Magnetic moments of LiZnMnF6 (P321)

The starting structure is that of LiMnGaF6 (P321), with Ga replaced by Zn.

Method
VASP relaxed the atoms and the lattice in PBE+U, with PBE PAW potentials (Li_sv, F, Mn_pv, Zn), a 520 eV cutoff, Gaussian smearing of 0.05 eV, U = 3.9 eV on Mn d and 3×3×5 k-points along the computed cell's own vectors. r2SCAN was run once at that geometry, with no U, from the same starting spins. The spins are collinear and spin–orbit coupling is left out, so no moment has an orbital part. An atom's moment is the part within a sphere round it, so the atoms' moments needn't add up to the cell's. In a test, such moments on V to Ni lay typically 0.2 to 0.4 μB from measured ordered moments. In a test, a search of spin orders like the one below ended with antiparallel spins for three in four known antiferromagnets, and with parallel ones for seven in eight ferromagnets.

Computing times, on virtual CPUs of a shared server
Method | k-points | Work | Runs | Total CPU time
PBE+U (VASP) | 3×3×5 | 1 cell of 27 atoms, relaxed | 3 | 2.1 h
r2SCAN (VASP) | 3×3×5 | 1 cell of 27 atoms, fixed geometry | 1 | 81 min
A total includes any relaxation, mostly from another method's geometry, and further runs for band edges, spin states, other properties or references, whose cells and meshes can differ.

The PBE+U formation energy is against the pure elements, each relaxed by the same method but with no U on Mn. It includes the fitted corrections of Wang et al. (2021) that the Materials Project uses: −0.462 eV for each F and −1.668 eV for each Mn. In a test on known compounds, such values lay typically 0.05 eV per atom from measured enthalpies, and over 0.18 in one case of ten. It doesn't show whether the crystal is stable against other compounds.

Structure
The crystal is trigonal (P321). Its 27-atom cell in JSON:
{"lattice_angstrom": [[8.818, 0.0, 0.0], [-4.409, 7.6366, 0.0], [0.0, 0.0, 4.6472]], "species": ["Li", "Li", "Li", "F", "F", "F", "F", "F", "F", "F", "F", "F", "F", "F", "F", "F", "F", "F", "F", "F", "F", "Mn", "Mn", "Mn", "Zn", "Zn", "Zn"], "fractional": [[0.3111, 0.0, 0.5], [0.0, 0.3111, 0.5], [0.6889, 0.6889, 0.5], [0.1004, 0.8673, 0.7798], [0.1327, 0.2331, 0.7798], [0.7669, 0.8996, 0.7798], [0.2331, 0.1327, 0.2202], [0.8996, 0.7669, 0.2202], [0.8673, 0.1004, 0.2202], [0.442, 0.5501, 0.7657], [0.4499, 0.8919, 0.7657], [0.1081, 0.558, 0.7657], [0.8919, 0.4499, 0.2343], [0.558, 0.1081, 0.2343], [0.5501, 0.442, 0.2343], [0.2203, 0.7816, 0.2826], [0.2184, 0.4387, 0.2826], [0.5613, 0.7797, 0.2826], [0.4387, 0.2184, 0.7174], [0.7797, 0.5613, 0.7174], [0.7816, 0.2203, 0.7174], [0.6519, 0.0, 0.0], [0.0, 0.6519, 0.0], [0.3481, 0.3481, 0.0], [0.0, 0.0, 0.0], [0.3333, 0.6667, 0.4951], [0.6667, 0.3333, 0.5049]]}

Spin moments in μB, in the same order of atoms:
PBE+U: 0.00 0.00 0.00 −0.01 −0.01 −0.01 −0.01 −0.01 −0.01 0.00 0.00 0.00 0.00 0.00 0.00 0.04 0.04 0.04 0.04 0.04 0.04 3.85 3.85 3.85 0.00 0.00 0.00
r2SCAN: 0.00 0.00 0.00 0.00 0.00 0.00 0.00 0.00 0.00 0.01 0.01 0.01 0.01 0.01 0.01 0.05 0.05 0.05 0.05 0.05 0.05 3.77 3.77 3.77 0.00 0.00 0.00

Results
Property | Method and value
Net spin moment of the 27-atom cell | PBE+U gives 12.00 μB, r2SCAN gives 12.00 μB
Formation energy | PBE+U gives −2.804 eV/atom
Volume | PBE+U gives 11.59 Å³ per atom

In PBE+U the state given has parallel spins, and a gap at the computed k-points. Its spins started with sizes of 5 μB on Mn. The crystal was first relaxed from a start with parallel spins, and one other pattern of signs was then tried at that geometry. The first state is the one given. The other had antiparallel spins that don't cancel, with a net moment of 4.00 μB for this cell, and lay 2 meV per atom of Mn above it. So small a difference leaves the true order open. The relaxation kept the symmetry of the atoms and their starting spins. Any distortions of under 0.02 Å were then averaged out.